Crystal record: PtPdAu6 (P4/mmm)

The starting structure is that of PdCu3 (Pm-3m), with half of the Pd replaced by Pt and Cu replaced by Au in one ordered arrangement.

Method
VASP relaxed the cell in PBE, with PBE PAW potentials (Pd, Pt, Au), a 450 eV cutoff, Gaussian smearing of 0.1 eV. A copy was also relaxed with the machine-learned potential MACE-MPA-0.

Computing times, on virtual CPUs of a shared server
Method | k-points | One run
PBE (VASP) | 9×9×5 | 2.9 min on 2 CPUs
MACE-MPA-0 | n/a | under 1 s on 1 CPU
One run is the wall time to compute the 8-atom cell from scratch, at fixed geometry with those k-points, plus any analysis of its bands, orbitals and charges, which differs between methods.

The density of states is a broadened average over interpolated bands, and can be 20% or more from the value at the Fermi level itself.

Structure
Tetragonal, P4/mmm (No. 123), with a = 4.113 Å, c = 8.162 Å
Pd 1b (0, 0, 1/2)
Pt 1a (0, 0, 0)
Au 1c (1/2, 1/2, 0), 4i (0, 1/2, 0.251), 1d (1/2, 1/2, 1/2)

Stability
At 0 K, MACE-MPA-0 finds no imaginary vibration in a supercell of 32 atoms.

Properties
Property | Method and value
Formation energy (eV/atom) | PBE gives −0.020, MACE-MPA-0 gives −0.020
Volume per atom (Å³) | PBE gives 17.26, MACE-MPA-0 gives 17.38
Bulk modulus (GPa) | MACE-MPA-0 gives 149
Density of states at E_F (states/eV per atom) | PBE gives 0.43

It has no band gap in PBE.